Mg4Pt2GaSn (P-6m2)

Mg4Pt2GaSn was built from Mg4Pt2GaGe (P-6m2) by replacing Ge by Sn.

We optimised the atoms and lattice with plane-wave r2SCAN in VASP, keeping the symmetry. For comparison we relaxed it with the machine-learned potential MACE-MPA-0 and mBEEF (VASP).

Computing times, on virtual CPUs of a shared Intel Xeon server
Method | k-points | One run
r2SCAN (VASP) | 10×10×5 | 4.3 min on 1 CPU
LAK (VASP) | 10×10×5 | 6.4 min on 1 CPU
mBEEF (VASP) | 10×10×5 | 4.3 min on 1 CPU
HSE06 (VASP) | 8×8×4 | 8 min on 12 CPUs
MACE-MPA-0 | n/a | under 1 s on 1 CPU
One run is the wall time to compute the 8-atom cell from scratch, at fixed geometry with those k-points, plus any analysis of its bands, orbitals and charges, which differs between methods. HSE06 (VASP) takes its exact exchange from every second k-point along each axis.

Optical values are for the mean permittivity over polarisations, from direct transitions, broadened by 0.1 eV or more, and lack excitons, local fields and phonons. They have a k-mesh of their own (14×14×8), which can leave them a few per cent off. Free electrons have Gaussian fillings of 0.2 eV here, and an assumed damping of 0.1 eV. In tests on known metals, the reflectance of orange or red light was typically 5 points off, but up to 30 in coloured ones such as copper and gold. In tests on known crystals, the index and extinction at 193 nm were typically 0.1 off, and at times 0.6. mBEEF is a meta-GGA that was fitted to molecules, solids and adsorption together. The density of states is a broadened average over interpolated bands, and can be 20% or more from the value at the Fermi level itself.

data_Mg4Pt2GaSn
_symmetry_space_group_name_H-M 'P-6m2'
_symmetry_Int_Tables_number 187
_cell_length_a 4.49
_cell_length_b 4.49
_cell_length_c 8.534
_cell_angle_alpha 90
_cell_angle_beta 90
_cell_angle_gamma 120
loop_
_atom_site_label
_atom_site_fract_x
_atom_site_fract_y
_atom_site_fract_z
Mg1 0.6667 0.3333 0.3214
Mg2 0 0 0.1628
Ga1 0.3333 0.6667 0
Sn1 0.3333 0.6667 0.5
Pt1 0.6667 0.3333 0
Pt2 0 0 0.5

Formation energy (eV/atom): r2SCAN gives −0.654, MACE-MPA-0 gives −0.595, mBEEF gives −0.711
Volume per atom (Å³): r2SCAN gives 18.63, MACE-MPA-0 gives 18.97, mBEEF gives 18.43
Reflectance at 589 nm (%): r2SCAN gives 49.6, mBEEF gives 51.0
Refractive index at 589 nm: r2SCAN gives 2.83, mBEEF gives 3.00
Extinction coefficient at 193 nm: r2SCAN gives 1.75, mBEEF gives 1.78
Bulk modulus (GPa): MACE-MPA-0 gives 83
Density of states at E_F (states/eV per atom): r2SCAN gives 0.16, mBEEF gives 0.18

It has no band gap in r2SCAN. It has none in HSE06 either.

At 0 K, MACE-MPA-0 finds it unstable, with imaginary vibration in a supercell of 64 atoms (down to 31i cm⁻¹).